Relaxed structures: SnSSe

In SnSSe, one S atom in 16 was replaced by Cl or Br. All runs used one cell of 48 atoms, in which the atoms and the lattice relaxed.

SnSSe (F-43m), relaxed in r2SCAN (our DFT code):
{"group": "F-43m", "cell": {"a": 10.697}, "sites": [["S", "16e", 0.1189, 0.1189, 0.3811], ["Se", "16e", 0.1235, 0.1235, 0.8765], ["Sn", "16e", 0.1228, 0.1228, 0.6228]]}

SnSSe (F-43m), relaxed in PBEsol (our DFT code):
{"group": "F-43m", "cell": {"a": 10.603}, "sites": [["S", "16e", 0.1203, 0.1203, 0.3797], ["Se", "16e", 0.1216, 0.1216, 0.8784], ["Sn", "16e", 0.1229, 0.1229, 0.6229]]}

SnSSe (F-43m), relaxed in N12 (VASP):
{"group": "F-43m", "cell": {"a": 10.616}, "sites": [["S", "16e", 0.1182, 0.1182, 0.3818], ["Se", "16e", 0.1234, 0.1234, 0.8766], ["Sn", "16e", 0.1227, 0.1227, 0.6227]]}

SnSSe (F-43m), relaxed in LDA (CP2K):
{"group": "F-43m", "cell": {"a": 10.488}, "sites": [["S", "16e", 0.1211, 0.1211, 0.3789], ["Se", "16e", 0.1211, 0.1211, 0.8789], ["Sn", "16e", 0.123, 0.123, 0.623]]}

Cl substituting for S in SnSSe (F-43m), 1 in 16, relaxed in r2SCAN (our DFT code):
{"group": "R3m", "cell": {"a": 15.148, "c": 18.48}, "sites": [["Cl", "3a", 0, 0, 0.6243], ["S", "9b", 0.0869, 0.1738, 0.7936], ["S", "9b", 0.1573, 0.0786, 0.4632], ["S", "9b", 0.1667, 0.3335, 0.9536], ["S", "18c", 0.0868, 0.4123, 0.7938], ["Se", "3a", 0, 0, 0.1233], ["Se", "9b", 0.0847, 0.1695, 0.2931], ["Se", "9b", 0.1642, 0.0821, 0.9593], ["Se", "9b", 0.1688, 0.3376, 0.4535], ["Se", "18c", 0.0858, 0.4167, 0.2917], ["Sn", "3a", 0, 0, 0.3765], ["Sn", "9b", 0, 0.5, 0.3776], ["Sn", "9b", 0.0869, 0.1739, 0.5369], ["Sn", "9b", 0.1696, 0.0848, 0.2078], ["Sn", "18c", 0.004, 0.2512, 0.8746]]}

Cl substituting for S in SnSSe (F-43m), 1 in 16, relaxed in PBEsol (our DFT code):
{"group": "R3m", "cell": {"a": 14.997, "c": 18.307}, "sites": [["Cl", "3a", 0, 0, 0.625], ["S", "9b", 0.0858, 0.1717, 0.7932], ["S", "9b", 0.1593, 0.0796, 0.4625], ["S", "9b", 0.1668, 0.3336, 0.9551], ["S", "18c", 0.0857, 0.4132, 0.7933], ["Se", "3a", 0, 0, 0.1212], ["Se", "9b", 0.0861, 0.1722, 0.2936], ["Se", "9b", 0.1615, 0.0808, 0.9602], ["Se", "9b", 0.1689, 0.3379, 0.4515], ["Se", "18c", 0.0873, 0.4154, 0.2924], ["Sn", "3a", 0, 0, 0.3763], ["Sn", "9b", 0.0002, 0.5001, 0.3776], ["Sn", "9b", 0.0869, 0.1738, 0.5369], ["Sn", "9b", 0.1695, 0.0848, 0.2077], ["Sn", "18c", 0.0038, 0.2511, 0.8747]]}

Cl substituting for S in SnSSe (F-43m), 1 in 16, relaxed in N12 (VASP):
{"group": "R3m", "cell": {"a": 15.034, "c": 18.329}, "sites": [["Cl", "3a", 0, 0, 0.6234], ["S", "9b", 0.0875, 0.175, 0.7939], ["S", "9b", 0.1563, 0.0781, 0.4634], ["S", "9b", 0.1667, 0.3335, 0.9529], ["S", "18c", 0.0874, 0.4119, 0.7941], ["Se", "3a", 0, 0, 0.1233], ["Se", "9b", 0.0849, 0.1697, 0.2933], ["Se", "9b", 0.1639, 0.082, 0.9594], ["Se", "9b", 0.1693, 0.3385, 0.4529], ["Se", "18c", 0.0858, 0.4165, 0.2917], ["Sn", "3a", 0, 0, 0.3767], ["Sn", "9b", 0.0875, 0.175, 0.5364], ["Sn", "9b", 0.1668, 0.3335, 0.7111], ["Sn", "9b", 0.1697, 0.0849, 0.2079], ["Sn", "18c", 0.0043, 0.2514, 0.8747]]}

Cl substituting for S in SnSSe (F-43m), 1 in 16, relaxed in LDA (CP2K):
{"group": "R3m", "cell": {"a": 14.838, "c": 18.119}, "sites": [["Cl", "3a", 0, 0, 0.6273], ["S", "9b", 0.0853, 0.1705, 0.7932], ["S", "9b", 0.1602, 0.0801, 0.462], ["S", "9b", 0.1669, 0.3338, 0.9559], ["S", "18c", 0.0851, 0.4136, 0.793], ["Se", "3a", 0, 0, 0.1206], ["Se", "9b", 0.0864, 0.1729, 0.2935], ["Se", "9b", 0.1612, 0.0806, 0.9604], ["Se", "9b", 0.1689, 0.3377, 0.4512], ["Se", "18c", 0.0877, 0.4153, 0.2925], ["Sn", "3a", 0, 0, 0.3758], ["Sn", "9b", 0.0005, 0.5002, 0.3775], ["Sn", "9b", 0.0869, 0.1738, 0.5367], ["Sn", "9b", 0.1694, 0.0847, 0.2076], ["Sn", "18c", 0.0038, 0.2511, 0.8749]]}

Br substituting for S in SnSSe (F-43m), 1 in 16, relaxed in r2SCAN (our DFT code):
{"group": "R3m", "cell": {"a": 15.175, "c": 18.478}, "sites": [["Br", "3a", 0, 0, 0.6335], ["S", "9b", 0.0873, 0.1745, 0.7933], ["S", "9b", 0.1571, 0.0785, 0.4631], ["S", "9b", 0.1667, 0.3334, 0.9534], ["S", "18c", 0.0871, 0.4124, 0.7937], ["Se", "3a", 0, 0, 0.1234], ["Se", "9b", 0.0846, 0.1692, 0.2931], ["Se", "9b", 0.1639, 0.082, 0.9589], ["Se", "9b", 0.169, 0.3381, 0.4533], ["Se", "18c", 0.0845, 0.4159, 0.2913], ["Sn", "3a", 0, 0, 0.3766], ["Sn", "9b", 0.0874, 0.1747, 0.5366], ["Sn", "9b", 0.1671, 0.3342, 0.7106], ["Sn", "9b", 0.1695, 0.0848, 0.2078], ["Sn", "18c", 0.0043, 0.2513, 0.8744]]}

Br substituting for S in SnSSe (F-43m), 1 in 16, relaxed in PBEsol (our DFT code):
{"group": "R3m", "cell": {"a": 15.023, "c": 18.305}, "sites": [["Br", "3a", 0, 0, 0.6346], ["S", "9b", 0.0862, 0.1724, 0.7929], ["S", "9b", 0.159, 0.0795, 0.4625], ["S", "9b", 0.1668, 0.3335, 0.9549], ["S", "18c", 0.086, 0.4133, 0.7932], ["Se", "3a", 0, 0, 0.1213], ["Se", "9b", 0.086, 0.1719, 0.2936], ["Se", "9b", 0.1613, 0.0806, 0.9597], ["Se", "9b", 0.1691, 0.3382, 0.4513], ["Se", "18c", 0.0861, 0.4147, 0.292], ["Sn", "3a", 0, 0, 0.3764], ["Sn", "9b", 0.0873, 0.1745, 0.5367], ["Sn", "9b", 0.167, 0.3339, 0.7106], ["Sn", "9b", 0.1695, 0.0848, 0.2077], ["Sn", "18c", 0.0041, 0.2512, 0.8745]]}

Br substituting for S in SnSSe (F-43m), 1 in 16, relaxed in N12 (VASP):
{"group": "R3m", "cell": {"a": 15.059, "c": 18.324}, "sites": [["Br", "3a", 0, 0, 0.6339], ["S", "9b", 0.0878, 0.1756, 0.7936], ["S", "9b", 0.156, 0.078, 0.4633], ["S", "9b", 0.1668, 0.3335, 0.9527], ["S", "18c", 0.0876, 0.412, 0.7939], ["Se", "3a", 0, 0, 0.1232], ["Se", "9b", 0.0847, 0.1695, 0.2931], ["Se", "9b", 0.1638, 0.0819, 0.959], ["Se", "9b", 0.1694, 0.3387, 0.4527], ["Se", "18c", 0.0847, 0.4159, 0.2914], ["Sn", "3a", 0, 0, 0.3766], ["Sn", "9b", 0.0877, 0.1755, 0.5362], ["Sn", "9b", 0.1671, 0.3341, 0.7107], ["Sn", "9b", 0.1697, 0.0848, 0.2078], ["Sn", "18c", 0.0045, 0.2515, 0.8745]]}

Br substituting for S in SnSSe (F-43m), 1 in 16, relaxed in LDA (CP2K):
{"group": "R3m", "cell": {"a": 14.866, "c": 18.118}, "sites": [["Br", "3a", 0, 0, 0.637], ["S", "9b", 0.0857, 0.1713, 0.7928], ["S", "9b", 0.16, 0.08, 0.4621], ["S", "9b", 0.1668, 0.3337, 0.9557], ["S", "18c", 0.0854, 0.4137, 0.7929], ["Se", "3a", 0, 0, 0.1208], ["Se", "9b", 0.0863, 0.1725, 0.2935], ["Se", "9b", 0.1609, 0.0804, 0.9599], ["Se", "9b", 0.1691, 0.3381, 0.451], ["Se", "18c", 0.0864, 0.4145, 0.2921], ["Sn", "3a", 0, 0, 0.3759], ["Sn", "9b", 0.0873, 0.1746, 0.5365], ["Sn", "9b", 0.1669, 0.3337, 0.7105], ["Sn", "9b", 0.1694, 0.0847, 0.2076], ["Sn", "18c", 0.004, 0.2511, 0.8746]]}
